Computed properties of MoHfS4 (P-6m2)

MoHfS4 was modelled from MoReTe4 (P-6m2; itself made from MoS2 by substitution) by replacing Te by S, then replacing Re by Hf.

How was it computed?
We optimised the atoms and lattice with plane-wave PBE+D3(BJ) in VASP, keeping the symmetry.

Computing times, on virtual CPUs of a shared server
Method | k-points | One run
PBE+D3(BJ) (VASP) | 14×14×3 | 1.8 min on 1 CPU
r2SCAN+rVV10 (VASP) | 14×14×3 | 3.6 min on 2 CPUs
One run is the wall time to compute the 6-atom cell from scratch, at fixed geometry with those k-points, plus any analysis of its bands, orbitals and charges, which differs between methods.

The density of states is a broadened average over interpolated bands, and can be 20% or more from the value at the Fermi level itself. The orbitals' densities at the program's own Fermi level add up to more than the PBE+D3(BJ) density of states. Two such values in three are over 10% too low, and some by half. The formation energy's elemental references include the S8 molecule.

Where are the atoms?
The crystal is hexagonal, P-6m2 (No. 187), with a = 3.324 Å, c = 12.025 Å. Its sites are Mo 1d (1/3, 2/3, 1/2); S 2i (2/3, 1/3, 0.3746), 2h (1/3, 2/3, 0.1341); Hf 1e (2/3, 1/3, 0).

What does the calculation predict?
Property | PBE+D3(BJ)
Formation energy (eV/atom) | −1.166
Volume per atom (Å³) | 19.18
Density of states at E_F (states/eV per atom) | 0.14

It has no band gap in PBE+D3(BJ), and the states at the Fermi level are mainly Hf d, S p and Mo d.